Relaxed structures: Ga5AlP3Sb3

One point defect at a time was put into Ga5AlP3Sb3: P vacancy (site 2 of 3); P vacancy (site 3 of 3); Al-on-P antisite (site 3 of 3). The perfect cell has 24 atoms. Its lattice was held, and the atoms relaxed.

A neutral P vacancy (site 2 of 3) in Ga5AlP3Sb3 (Pmm2), 24-atom cell, spin-polarized, relaxed in r2SCAN:
23
Lattice="-4.1046 4.1013 0 4.1046 4.1013 0 0 -4.1013 -17.3623" pbc="T T T"
Ga 0.033 -0.004 -17.194
Ga 0.033 4.098 -17.164
Sb -1.985 -0.004 -15.55
Sb 2.094 -0.004 -15.553
Ga -1.913 2.045 -13.913
Ga 2.192 2.049 -13.913
P 0.143 -2.149 -12.566
P 0.143 2.141 -12.566
Ga 0.6 -0.004 -11.778
Ga 0.503 4.098 -10.766
P 2.203 -0.004 -10.128
Ga -2.348 2.003 -9.037
Ga 1.757 2.09 -9.037
P -0.263 1.998 -7.666
P 3.842 2.096 -7.666
Al -0.211 4.098 -6.398
Al -0.166 -0.004 -6.322
Sb -2.197 4.098 -4.678
Sb 1.868 4.098 -4.708
Ga -2.125 2.036 -3.074
Ga 1.979 2.058 -3.074
Sb -0.051 2.036 -1.442
Sb -0.051 6.159 -1.442

A neutral P vacancy (site 2 of 3) in Ga5AlP3Sb3 (Pmm2), 24-atom cell, spin-polarized, relaxed in PBEsol:
23
Lattice="-4.0926 4.0907 0 4.0926 4.0907 0 0 -4.0907 -17.2953" pbc="T T T"
Ga 0.026 -0.004 -17.127
Ga 0.035 4.087 -17.077
Sb -1.975 -0.004 -15.466
Sb 2.075 -0.004 -15.478
Ga -1.916 2.046 -13.829
Ga 2.177 2.038 -13.829
P 0.134 -2.161 -12.488
P 0.134 2.154 -12.488
Ga 0.599 -0.004 -11.728
Ga 0.521 4.087 -10.713
P 2.218 -0.004 -10.091
Ga -2.339 1.979 -9.028
Ga 1.753 2.104 -9.028
P -0.265 1.991 -7.665
P 3.828 2.093 -7.665
Al -0.216 4.087 -6.407
Al -0.154 -0.004 -6.315
Sb -2.184 4.087 -4.664
Sb 1.859 4.087 -4.712
Ga -2.119 2.023 -3.069
Ga 1.974 2.06 -3.069
Sb -0.052 2.024 -1.433
Sb -0.052 6.15 -1.433

A neutral P vacancy (site 3 of 3) in Ga5AlP3Sb3 (Pmm2), 24-atom cell, spin-polarized, relaxed in r2SCAN:
23
Lattice="-4.1046 4.1013 0 4.1046 4.1013 0 0 -4.1013 -17.3623" pbc="T T T"
Ga -0.015 0.016 -17.263
Ga -0.015 4.13 -17.172
Sb -2.041 -0.091 -15.597
Sb 2.011 -0.091 -15.597
Ga -2.073 1.931 -13.949
Ga 2.043 1.931 -13.949
P -0.015 -2.233 -12.628
P -0.015 1.902 -12.644
Ga -0.015 -0.167 -11.342
Ga -0.015 3.889 -11.265
P -2.009 -0.261 -9.989
P 1.979 -0.261 -9.989
Ga -2.135 1.762 -8.618
Ga 2.105 1.762 -8.618
P -0.015 2.27 -7.552
Al -0.015 4.679 -6.986
Al -0.015 0.8 -5.781
Sb -1.829 4.251 -4.801
Sb 1.799 4.251 -4.801
Ga -2.075 2.176 -3.132
Ga 2.045 2.176 -3.132
Sb -0.015 2.054 -1.505
Sb -0.015 6.244 -1.484

A neutral P vacancy (site 3 of 3) in Ga5AlP3Sb3 (Pmm2), 24-atom cell, spin-polarized, relaxed in PBEsol:
23
Lattice="-4.0926 4.0907 0 4.0926 4.0907 0 0 -4.0907 -17.2953" pbc="T T T"
Ga -0.015 0.01 -17.219
Ga -0.015 4.117 -17.092
Sb -2.023 -0.101 -15.534
Sb 1.993 -0.101 -15.534
Ga -2.067 1.919 -13.883
Ga 2.037 1.919 -13.883
P -0.015 -2.232 -12.566
P -0.015 1.898 -12.582
Ga -0.015 -0.166 -11.289
Ga -0.015 3.882 -11.202
P -2.005 -0.258 -9.934
P 1.974 -0.258 -9.934
Ga -2.125 1.768 -8.569
Ga 2.095 1.768 -8.569
P -0.015 2.304 -7.51
Al -0.015 4.726 -7.024
Al -0.015 0.856 -5.706
Sb -1.785 4.21 -4.817
Sb 1.755 4.21 -4.817
Ga -2.071 2.138 -3.144
Ga 2.041 2.138 -3.144
Sb -0.015 2.028 -1.514
Sb -0.015 6.234 -1.487

A neutral Al-on-P antisite (site 3 of 3) in Ga5AlP3Sb3 (Pmm2), 24-atom cell, spin-polarized, relaxed in r2SCAN:
24
Lattice="-4.1046 4.1013 0 4.1046 4.1013 0 0 -4.1013 -17.3623" pbc="T T T"
Ga 0 -0.034 -17.173
Ga 0 4.135 -17.173
Sb -2.052 0 -15.599
Sb 2.052 0 -15.599
Ga -2.035 2.051 -13.997
Ga 2.035 2.051 -13.997
P 0 -2.051 -12.757
P 0 2.051 -12.711
Ga 0 -0.02 -11.452
Ga 0 4.121 -11.452
P -2.052 0 -10.193
P 2.052 0 -10.193
Ga -2.01 2.051 -8.886
Ga 2.01 2.051 -8.886
P 0 2.051 -7.622
Al 0 6.152 -7.517
Al 0 0.159 -6.245
Al 0 3.942 -6.245
Sb -2.052 4.101 -4.602
Sb 2.052 4.101 -4.602
Ga -2.103 2.051 -2.998
Ga 2.103 2.051 -2.998
Sb 0 2.051 -1.459
Sb 0 6.152 -1.356

A neutral Al-on-P antisite (site 3 of 3) in Ga5AlP3Sb3 (Pmm2), 24-atom cell, spin-polarized, relaxed in PBEsol:
24
Lattice="-4.0926 4.0907 0 4.0926 4.0907 0 0 -4.0907 -17.2953" pbc="T T T"
Ga 0 -4.041 -17.102
Ga 0 -0.049 -17.102
Sb -2.046 0 -15.531
Sb 2.046 0 -15.531
Ga -2.024 2.045 -13.93
Ga 2.024 2.045 -13.93
P 0 -2.045 -12.704
P 0 2.045 -12.648
Ga 0 -0.021 -11.403
Ga 0 4.111 -11.403
P -2.046 0 -10.149
P 2.046 0 -10.149
Ga -2.017 2.045 -8.856
Ga 2.017 2.045 -8.856
P 0 2.045 -7.628
Al 0 6.136 -7.486
Al 0 0.176 -6.233
Al 0 3.914 -6.233
Sb -2.046 4.091 -4.594
Sb 2.046 4.091 -4.594
Ga -2.115 2.045 -2.989
Ga 2.115 2.045 -2.989
Sb 0 2.045 -1.473
Sb 0 6.136 -1.327
